Relaxed structures: Mg2HgZnTe4

In Mg2HgZnTe4, every Te atom was replaced by S or Se. Each began in the structure of Mg2HgZnTe4, and the atoms and the lattice relaxed within its symmetry.

Mg2HgZnTe4 (P-4m2), relaxed in PBEsol (our DFT code):
{"group": "P-4m2", "cell": {"a": 4.495, "c": 12.763}, "sites": [["Hg", "1c", 0.5, 0.5, 0.5], ["Mg", "2e", 0, 0, 0.2412], ["Te", "2g", 0, 0.5, 0.1126], ["Te", "2g", 0, 0.5, 0.6316], ["Zn", "1b", 0.5, 0.5, 0]]}

Mg2HgZnTe4 (P-4m2), relaxed in BEEF-vdW (VASP):
{"group": "P-4m2", "cell": {"a": 4.602, "c": 13.035}, "sites": [["Hg", "1c", 0.5, 0.5, 0.5], ["Mg", "2e", 0, 0, 0.2404], ["Te", "2g", 0, 0.5, 0.1145], ["Te", "2g", 0, 0.5, 0.6353], ["Zn", "1b", 0.5, 0.5, 0]]}

Mg2HgZnTe4 (P-4m2), relaxed in WC (Quantum ESPRESSO):
{"group": "P-4m2", "cell": {"a": 4.503, "c": 12.782}, "sites": [["Hg", "1c", 0.5, 0.5, 0.5], ["Mg", "2e", 0, 0, 0.2408], ["Te", "2g", 0, 0.5, 0.1126], ["Te", "2g", 0, 0.5, 0.6324], ["Zn", "1b", 0.5, 0.5, 0]]}

Mg2HgZnTe4 (P-4m2), relaxed in optB88-vdW (SIESTA):
{"group": "P-4m2", "cell": {"a": 4.54, "c": 12.856}, "sites": [["Hg", "1c", 0.5, 0.5, 0.5], ["Mg", "2e", 0, 0, 0.2408], ["Te", "2g", 0, 0.5, 0.1132], ["Te", "2g", 0, 0.5, 0.6324], ["Zn", "1b", 0.5, 0.5, 0]]}

Mg2HgZnS4 (P-4m2), relaxed in PBEsol (our DFT code):
{"group": "P-4m2", "cell": {"a": 3.986, "c": 11.243}, "sites": [["Hg", "1c", 0.5, 0.5, 0.5], ["Mg", "2e", 0, 0, 0.2374], ["S", "2g", 0, 0.5, 0.1117], ["S", "2g", 0, 0.5, 0.6384], ["Zn", "1b", 0.5, 0.5, 0]]}

Mg2HgZnS4 (P-4m2), relaxed in BEEF-vdW (VASP):
{"group": "P-4m2", "cell": {"a": 4.051, "c": 11.462}, "sites": [["Hg", "1c", 0.5, 0.5, 0.5], ["Mg", "2e", 0, 0, 0.236], ["S", "2g", 0, 0.5, 0.1135], ["S", "2g", 0, 0.5, 0.6429], ["Zn", "1b", 0.5, 0.5, 0]]}

Mg2HgZnS4 (P-4m2), relaxed in optB88-vdW (SIESTA):
{"group": "P-4m2", "cell": {"a": 4.065, "c": 11.164}, "sites": [["Hg", "1c", 0.5, 0.5, 0.5], ["Mg", "2e", 0, 0, 0.2378], ["S", "2g", 0, 0.5, 0.1129], ["S", "2g", 0, 0.5, 0.6395], ["Zn", "1b", 0.5, 0.5, 0]]}

Mg2HgZnSe4 (P-4m2), relaxed in PBEsol (our DFT code):
{"group": "P-4m2", "cell": {"a": 4.181, "c": 11.809}, "sites": [["Hg", "1c", 0.5, 0.5, 0.5], ["Mg", "2e", 0, 0, 0.2387], ["Se", "2g", 0, 0.5, 0.1123], ["Se", "2g", 0, 0.5, 0.6365], ["Zn", "1b", 0.5, 0.5, 0]]}

Mg2HgZnSe4 (P-4m2), relaxed in BEEF-vdW (VASP):
{"group": "P-4m2", "cell": {"a": 4.268, "c": 12.068}, "sites": [["Hg", "1c", 0.5, 0.5, 0.5], ["Mg", "2e", 0, 0, 0.2375], ["Se", "2g", 0, 0.5, 0.1142], ["Se", "2g", 0, 0.5, 0.6407], ["Zn", "1b", 0.5, 0.5, 0]]}

Mg2HgZnSe4 (P-4m2), relaxed in WC (Quantum ESPRESSO):
{"group": "P-4m2", "cell": {"a": 4.184, "c": 11.815}, "sites": [["Hg", "1c", 0.5, 0.5, 0.5], ["Mg", "2e", 0, 0, 0.2384], ["Se", "2g", 0, 0.5, 0.1122], ["Se", "2g", 0, 0.5, 0.6371], ["Zn", "1b", 0.5, 0.5, 0]]}

Mg2HgZnSe4 (P-4m2), relaxed in optB88-vdW (SIESTA):
{"group": "P-4m2", "cell": {"a": 4.26, "c": 11.711}, "sites": [["Hg", "1c", 0.5, 0.5, 0.5], ["Mg", "2e", 0, 0, 0.2384], ["Se", "2g", 0, 0.5, 0.1131], ["Se", "2g", 0, 0.5, 0.6379], ["Zn", "1b", 0.5, 0.5, 0]]}
